Relaxed structures: Nb4Ga2BC

In Nb4Ga2BC, every Ga atom was replaced by Al, Si or Ge. Each began in the structure of Nb4Ga2BC, and the atoms and the lattice relaxed within its symmetry.

Nb4Al2BC (P312), relaxed in PBEsol (VASP):
{"group": "P312", "cell": {"a": 5.408, "c": 13.888}, "sites": [["Al", "6l", 0.0013, 0.3316, 0.2506], ["B", "1a", 0, 0, 0], ["B", "1b", 0, 0, 0.5], ["B", "1c", "1/3", "2/3", 0], ["C", "1d", "1/3", "2/3", 0.5], ["C", "1e", "2/3", "1/3", 0], ["C", "1f", "2/3", "1/3", 0.5], ["Nb", "6l", 0.3393, 0.0001, 0.589], ["Nb", "6l", 0.3399, 0.0064, 0.9095]]}

Nb4Si2BC (P312), relaxed in PBEsol (VASP):
{"group": "P312", "cell": {"a": 5.571, "c": 12.398}, "sites": [["B", "1a", 0, 0, 0], ["B", "1b", 0, 0, 0.5], ["B", "1c", "1/3", "2/3", 0], ["C", "1d", "1/3", "2/3", 0.5], ["C", "1e", "2/3", "1/3", 0], ["C", "1f", "2/3", "1/3", 0.5], ["Nb", "6l", 0.339, 0.0002, 0.5973], ["Nb", "6l", 0.3392, 0.0056, 0.9001], ["Si", "6l", 0.0026, 0.3304, 0.2507]]}

Nb4Ge2BC (P312), relaxed in PBEsol (VASP):
{"group": "P312", "cell": {"a": 5.605, "c": 12.596}, "sites": [["B", "1a", 0, 0, 0], ["B", "1b", 0, 0, 0.5], ["B", "1c", "1/3", "2/3", 0], ["C", "1d", "1/3", "2/3", 0.5], ["C", "1e", "2/3", "1/3", 0], ["C", "1f", "2/3", "1/3", 0.5], ["Ge", "6l", 0.0025, 0.3307, 0.2508], ["Nb", "6l", 0.3389, 0.0002, 0.5941], ["Nb", "6l", 0.3392, 0.0056, 0.9034]]}

Nb4Al2BC (P312), held on the lattice of Nb4Ga2BC, relaxed in r2SCAN (VASP):
{"group": "P312", "cell": {"a": 5.481, "c": 13.608}, "sites": [["Al", "6l", 0.0016, 0.3312, 0.2505], ["B", "1a", 0, 0, 0], ["B", "1b", 0, 0, 0.5], ["B", "1c", "1/3", "2/3", 0], ["C", "1d", "1/3", "2/3", 0.5], ["C", "1e", "2/3", "1/3", 0], ["C", "1f", "2/3", "1/3", 0.5], ["Nb", "6l", 0.339, 0.0001, 0.5904], ["Nb", "6l", 0.3395, 0.0059, 0.9083]]}

Nb4Al2BC (P312), held on the lattice of Nb4Ga2BC, relaxed in PBEsol (VASP):
{"group": "P312", "cell": {"a": 5.441, "c": 13.546}, "sites": [["Al", "6l", 0.0018, 0.3311, 0.2506], ["B", "1a", 0, 0, 0], ["B", "1b", 0, 0, 0.5], ["B", "1c", "1/3", "2/3", 0], ["C", "1d", "1/3", "2/3", 0.5], ["C", "1e", "2/3", "1/3", 0], ["C", "1f", "2/3", "1/3", 0.5], ["Nb", "6l", 0.3395, 0.0001, 0.5899], ["Nb", "6l", 0.34, 0.0065, 0.9084]]}
